Relaxed structures: Pb4S3Se

In Pb4S3Se, one Se atom in 4 was replaced by As or Br. All runs used one cell of 32 atoms, in which the atoms and the lattice relaxed.

Pb4S3Se (P-1), relaxed in PBEsol (our DFT code):
{"group": "P-1", "cell": {"a": 4.211, "b": 9.424, "c": 11.14, "alpha": 90.0, "beta": 100.81, "gamma": 102.82}, "sites": [["Pb", "2i", 0.1219, 0.0621, 0.1822], ["Pb", "2i", 0.1233, 0.5576, 0.6888], ["Pb", "2i", 0.3725, 0.686, 0.0596], ["Pb", "2i", 0.3827, 0.1949, 0.5697], ["S", "1d", 0.5, 0, 0], ["S", "1h", 0.5, 0.5, 0.5], ["S", "2i", 0.0024, 0.248, 0.7568], ["S", "2i", 0.2519, 0.3775, 0.1265], ["Se", "2i", 0.2484, 0.8732, 0.6233]]}

Pb4S3Se (P-1), relaxed in vdW-DF2 (VASP):
{"group": "P-1", "cell": {"a": 4.406, "b": 9.864, "c": 11.661, "alpha": 90.0, "beta": 79.18, "gamma": 77.15}, "sites": [["Pb", "2i", 0.1209, 0.9396, 0.8182], ["Pb", "2i", 0.1242, 0.441, 0.3105], ["Pb", "2i", 0.3723, 0.3148, 0.9396], ["Pb", "2i", 0.3827, 0.8044, 0.4312], ["S", "1d", 0.5, 0, 0], ["S", "1h", 0.5, 0.5, 0.5], ["S", "2i", 0.0025, 0.7514, 0.2437], ["S", "2i", 0.2517, 0.6222, 0.8741], ["Se", "2i", 0.2487, 0.1267, 0.3761]]}

Pb4S3Se (P-1), relaxed in HSE12s (our DFT code):
{"group": "P-1", "cell": {"a": 4.25, "b": 9.506, "c": 11.245, "alpha": 90.0, "beta": 79.13, "gamma": 77.08}, "sites": [["Pb", "2i", 0.1214, 0.9391, 0.818], ["Pb", "2i", 0.1239, 0.4414, 0.3107], ["Pb", "2i", 0.3731, 0.3145, 0.9395], ["Pb", "2i", 0.3818, 0.8049, 0.4314], ["S", "1d", 0.5, 0, 0], ["S", "1h", 0.5, 0.5, 0.5], ["S", "2i", 0.0023, 0.7517, 0.2437], ["S", "2i", 0.252, 0.6223, 0.8738], ["Se", "2i", 0.2485, 0.1267, 0.3763]]}

Pb4S3Se (P-1), relaxed in HSE06 (our DFT code):
{"group": "P-1", "cell": {"a": 4.255, "b": 9.518, "c": 11.259, "alpha": 90.0, "beta": 79.13, "gamma": 77.09}, "sites": [["Pb", "2i", 0.1215, 0.939, 0.818], ["Pb", "2i", 0.1239, 0.4414, 0.3108], ["Pb", "2i", 0.3731, 0.3145, 0.9395], ["Pb", "2i", 0.3818, 0.805, 0.4314], ["S", "1d", 0.5, 0, 0], ["S", "1h", 0.5, 0.5, 0.5], ["S", "2i", 0.0023, 0.7516, 0.2438], ["S", "2i", 0.2519, 0.6224, 0.8738], ["Se", "2i", 0.2486, 0.1267, 0.3762]]}

As substituting for Se in Pb4S3Se (P-1), 1 in 4, spin-polarized, relaxed in PBEsol (our DFT code):
32
Lattice="-0.0015 -8.3806 -0.0072 9.1538 -2.0935 0.0033 0.4883 2.1046 10.9084" pbc="T T T"
S 9.152 -8.387 0.016
S 9.148 -4.186 0.006
Pb 2.881 -6.276 0.66
Pb 2.898 -2.104 0.676
S 5.758 -6.284 1.367
S 5.757 -2.095 1.376
Pb 8.695 -6.289 1.977
Pb 8.681 -2.084 1.971
S 2.386 -8.382 2.644
S 2.387 -4.182 2.62
Pb 5.255 -8.379 3.392
Pb 5.237 -4.181 3.404
Se 8.172 -8.374 4.102
Se 8.158 -4.192 4.103
Pb 1.975 -6.331 4.758
Pb 1.983 -2.038 4.766
S 4.821 -6.281 5.444
S 4.802 -2.093 5.43
Pb 7.639 -6.277 6.206
Pb 7.728 -2.078 6.237
Se 1.463 -4.185 6.8
As 1.463 0.007 6.806
Pb 4.4 -4.185 7.523
Pb 4.32 0.001 7.499
S 7.25 -4.181 8.252
S 7.277 0.009 8.262
Pb 0.973 -6.323 8.858
Pb 0.989 -2.042 8.866
S 3.899 -6.271 9.511
S 3.881 -2.089 9.523
Pb 6.748 -6.274 10.251
Pb 6.736 -2.084 10.258

As substituting for Se in Pb4S3Se (P-1), 1 in 4, spin-polarized, relaxed in vdW-DF2 (VASP):
32
Lattice="-0.0007 -8.791 -0.003 9.5919 -2.197 0.0086 0.5162 2.2017 11.4468" pbc="T T T"
S 9.586 -8.804 0.013
Pb 3.03 -6.587 0.739
Pb 3.043 -2.209 0.761
S 6.028 -6.592 1.397
S 6.031 -2.201 1.406
Pb 9.129 -6.598 2.096
Pb 9.109 -2.186 2.081
S 2.507 -4.389 2.709
S 2.507 -8.796 2.752
Pb 5.526 -8.789 3.594
Pb 5.514 -4.388 3.608
Se 8.567 -8.79 4.283
Se 8.549 -4.404 4.285
Pb 2.083 -6.643 5.038
Pb 2.103 -2.137 5.048
S 5.055 -6.594 5.679
S 5.028 -2.193 5.655
Pb 8.003 -6.581 6.52
Pb 8.09 -2.182 6.566
Se 1.535 -4.395 7.126
As 1.535 0.002 7.143
Pb 4.536 -0.001 7.925
Pb 4.608 -4.4 7.956
S 7.625 -8.785 8.638
S 7.597 -4.397 8.63
Pb 0.991 -6.631 9.326
Pb 1.021 -2.152 9.336
S 4.096 -6.579 9.948
S 4.073 -2.2 9.964
Pb 7.059 -6.584 10.786
Pb 7.049 -2.193 10.8
S 10.098 -2.192 11.436

As substituting for Se in Pb4S3Se (P-1), 1 in 4, spin-polarized, relaxed in r2SCAN (VASP):
32
Lattice="-0.0031 -8.487 -0.0048 9.2613 -2.1183 0.0081 0.4994 2.1282 11.0421" pbc="T T T"
S 9.259 -8.494 0.038
S 9.257 -4.236 0.008
Pb 2.916 -6.356 0.683
Pb 2.934 -2.134 0.702
S 5.823 -6.359 1.38
S 5.825 -2.12 1.391
Pb 8.806 -6.369 2.006
Pb 8.789 -2.109 1.997
S 2.418 -4.229 2.635
S 2.417 -8.489 2.684
Pb 5.324 -8.489 3.438
Pb 5.309 -4.236 3.451
Se 8.271 -8.479 4.156
Se 8.249 -4.246 4.16
Pb 1.998 -6.42 4.84
Pb 2.013 -2.06 4.847
S 4.875 -6.361 5.512
S 4.844 -2.111 5.484
Pb 7.727 -6.356 6.274
Pb 7.828 -2.107 6.312
Se 1.483 -4.239 6.888
As 1.482 0.005 6.895
Pb 4.45 -4.247 7.634
Pb 4.365 -0.002 7.599
S 7.342 -4.234 8.353
S 7.38 0.008 8.366
Pb 0.975 -6.409 8.966
Pb 0.999 -2.069 8.974
S 3.959 -6.346 9.616
S 3.932 -2.117 9.639
Pb 6.824 -6.356 10.378
Pb 6.812 -2.115 10.387

Br substituting for Se in Pb4S3Se (P-1), 1 in 4, relaxed in PBEsol (our DFT code):
32
Lattice="0.0817 -8.4169 0.0064 9.2533 -2.1936 -0.0384 0.4178 2.0913 10.9583" pbc="T T T"
S 0.024 -2.105 0.007
Pb 3.026 -6.359 0.623
Pb 2.955 -2.123 0.604
S 5.864 -6.369 1.371
S 5.824 -2.164 1.364
Pb 8.759 -6.383 1.979
Pb 8.748 -2.203 1.991
S 2.481 -8.445 2.664
S 2.442 -4.234 2.661
Pb 5.363 -8.464 3.391
Pb 5.355 -4.268 3.378
Se 8.316 -8.503 4.103
Se 8.288 -4.287 4.101
Pb 2.076 -6.259 4.609
Pb 2.027 -2.21 4.6
S 4.896 -6.365 5.47
S 4.857 -2.152 5.477
Pb 7.752 -6.382 6.222
Pb 7.577 -2.187 6.186
Se 1.485 -4.228 6.832
Br 1.444 -0.018 6.82
Pb 4.415 -4.265 7.528
Pb 4.511 -0.043 7.564
S 7.315 -4.289 8.27
S 7.257 -0.075 8.261
Pb 0.922 -2.194 9.048
Pb 0.979 -6.25 9.055
S 3.911 -6.358 9.571
S 3.888 -2.15 9.568
Pb 6.786 -6.376 10.294
Pb 6.77 -2.182 10.288
S 0.478 -4.221 10.96

Br substituting for Se in Pb4S3Se (P-1), 1 in 4, relaxed in vdW-DF2 (VASP):
32
Lattice="0.0599 -8.8142 0.0017 9.681 -2.269 -0.0333 0.4536 2.198 11.4893" pbc="T T T"
S 0.023 -2.203 0.007
Pb 3.154 -6.652 0.646
Pb 3.088 -2.218 0.62
S 6.124 -6.652 1.44
S 6.094 -2.246 1.438
Pb 9.154 -6.654 2.076
Pb 9.164 -2.281 2.094
S 2.584 -8.828 2.809
S 2.556 -4.425 2.835
Pb 5.597 -8.848 3.538
Pb 5.601 -4.452 3.52
Se 8.686 -8.877 4.298
Se 8.677 -4.464 4.29
Pb 2.162 -6.549 4.829
Pb 2.117 -2.304 4.819
S 5.116 -6.644 5.749
S 5.103 -2.235 5.766
Pb 8.099 -6.658 6.515
Pb 7.927 -2.265 6.478
Se 1.551 -4.417 7.176
Br 1.518 -0.011 7.166
Pb 4.594 -4.448 7.875
Pb 4.729 -0.031 7.926
S 7.654 -4.466 8.677
S 7.579 -0.051 8.656
Pb 1.011 -6.534 9.498
Pb 0.944 -2.291 9.485
S 4.075 -6.639 10.061
S 4.081 -2.229 10.055
Pb 7.087 -6.651 10.78
Pb 7.082 -2.258 10.772
S 0.501 -4.413 11.464

Br substituting for Se in Pb4S3Se (P-1), 1 in 4, relaxed in r2SCAN (VASP):
32
Lattice="0.0774 -8.521 0.0065 9.3692 -2.2149 -0.0374 0.4262 2.1176 11.101" pbc="T T T"
S 0.026 -2.13 0.01
Pb 3.065 -6.44 0.632
Pb 2.992 -2.147 0.609
S 5.935 -6.444 1.39
S 5.898 -2.188 1.385
Pb 8.865 -6.454 2.007
Pb 8.863 -2.226 2.021
S 2.512 -8.545 2.703
S 2.472 -4.284 2.725
Pb 5.43 -8.565 3.431
Pb 5.427 -4.319 3.412
Se 8.396 -4.337 4.142
Se 8.415 -8.602 4.154
Pb 2.101 -6.332 4.67
Pb 2.049 -2.241 4.659
S 4.961 -6.439 5.545
S 4.932 -2.176 5.56
Pb 7.848 -6.456 6.295
Pb 7.667 -2.208 6.256
Se 1.506 -4.278 6.927
Br 1.463 -0.017 6.914
Pb 4.455 -4.314 7.621
Pb 4.573 -0.045 7.664
S 7.409 -4.341 8.381
S 7.333 -0.069 8.359
Pb 0.986 -6.324 9.181
Pb 0.918 -2.223 9.169
S 3.953 -6.431 9.715
S 3.949 -2.174 9.702
Pb 6.863 -6.45 10.422
Pb 6.849 -2.204 10.415
S 0.485 -4.274 11.084

Br substituting for Se in Pb4S3Se (P-1), 1 in 4, relaxed in HSE06 (our DFT code):
32
Lattice="0.0054 -8.5185 0.0021 9.3194 -2.1356 -0.0186 0.4663 2.1266 11.1052" pbc="T T T"
S 0.011 -2.123 0.008
Pb 3.006 -6.417 0.64
Pb 2.963 -2.118 0.617
S 5.862 -6.392 1.401
S 5.869 -2.124 1.392
Pb 8.789 -6.378 2.027
Pb 8.821 -2.153 2.035
S 2.443 -8.513 2.702
S 2.429 -4.261 2.741
Pb 5.352 -8.522 3.429
Pb 5.381 -4.281 3.428
Se 8.325 -8.522 4.167
Se 8.339 -4.265 4.151
Pb 2.051 -6.309 4.676
Pb 2.035 -2.224 4.665
S 4.907 -6.378 5.546
S 4.909 -2.133 5.577
Pb 7.778 -6.393 6.302
Pb 7.631 -2.149 6.274
Se 1.48 -4.257 6.928
Br 1.469 -0.003 6.919
Pb 4.419 -4.272 7.625
Pb 4.573 -0.009 7.683
S 7.365 -4.264 8.392
S 7.318 -0.003 8.375
Pb 0.95 -6.309 9.188
Pb 0.909 -2.212 9.169
S 3.902 -6.389 9.735
S 3.945 -2.123 9.706
Pb 6.809 -6.397 10.439
Pb 6.827 -2.147 10.423
S 0.471 -4.264 11.077
